Relaxed structures: K4NaCl5

Films of K4NaCl5 with (100) faces were cut to different thicknesses. Each has the bulk's composition, and bare surfaces. Indices refer to the conventional cell of the ordered crystal (C2/m). On the cubic axes of the simpler crystal in which Na and K aren't told apart, (100) is of the type {211}. The in-plane lattice was held at the bulk's, and all atoms relaxed.

K4NaCl5 (C2/m), relaxed in PBE (GPAW):
{"group": "C2/m", "cell": {"a": 14.611, "b": 4.391, "c": 10.802, "beta": 119.52}, "sites": [["Cl", "2c", 0, 0, 0.5], ["Cl", "4i", 0.0903, 0.5, 0.9088], ["Cl", "4i", 0.1949, 0, 0.2862], ["K", "4i", 0.1027, 0.5, 0.3987], ["K", "4i", 0.1976, 0, 0.806], ["Na", "2a", 0, 0, 0]]}

The (100) surface of K4NaCl5 (C2/m), 6.4 Å film, relaxed in PBE (GPAW):
10
Lattice="10.8019 0 0 0 4.3909 0 0 0 18.046" pbc="T T F"
Cl 5.164 2.195 6.744
K 0.343 2.195 6.788
K 6.833 0 7.648
Cl 1.902 0 7.763
Na 3.599 2.195 9.023
Cl 9 2.195 9.023
Cl 5.297 0 10.283
K 0.365 0 10.398
Cl 2.034 2.195 11.302
K 6.855 2.195 11.258

The (100) surface of K4NaCl5 (C2/m), 12.8 Å film, relaxed in PBE (GPAW):
20
Lattice="10.8019 0 0 0 4.3909 0 0 0 24.4272" pbc="T T F"
K 2.407 2.195 6.009
Cl 5.246 2.195 6.493
K 6.987 0 7.678
Cl 2.077 0 7.918
Cl 8.894 2.195 8.869
Na 3.688 2.195 9.296
K 10.746 0 10.166
Cl 5.248 0 10.278
Cl 1.845 2.195 11.5
K 7.223 2.195 11.507
K 3.574 0 12.92
Cl 8.952 0 12.927
Cl 5.549 2.195 14.149
K 0.051 2.195 14.261
Na 7.109 0 15.131
Cl 1.904 0 15.559
Cl 8.72 2.195 16.509
K 3.811 2.195 16.75
Cl 5.552 0 17.934
K 8.39 0 18.418

The (100) surface of K4NaCl5 (C2/m), 19.1 Å film, relaxed in PBE (GPAW):
30
Lattice="10.8019 0 0 0 4.3909 0 0 0 30.8084" pbc="T T F"
K 2.392 2.195 5.975
Cl 5.223 2.195 6.5
K 6.979 0 7.68
Cl 2.041 0 7.873
Cl 8.861 2.195 8.891
Na 3.68 2.195 9.253
K 10.732 0 10.139
Cl 5.226 0 10.253
Cl 1.865 2.195 11.466
K 7.162 2.195 11.544
K 3.637 0 12.908
Cl 8.905 0 12.89
K 10.763 2.195 14.064
Cl 5.554 2.195 14.251
Cl 1.797 0 15.404
Na 7.198 0 15.404
Cl 8.842 2.195 16.557
K 3.633 2.195 16.744
Cl 5.491 0 17.918
K 10.759 0 17.9
Cl 1.73 2.195 19.342
K 7.235 2.195 19.265
Cl 9.171 0 20.555
K 3.664 0 20.669
Na 10.716 2.195 21.555
Cl 5.535 2.195 21.918
Cl 1.554 0 22.935
K 7.418 0 23.128
Cl 9.173 2.195 24.308
K 1.203 2.195 24.834
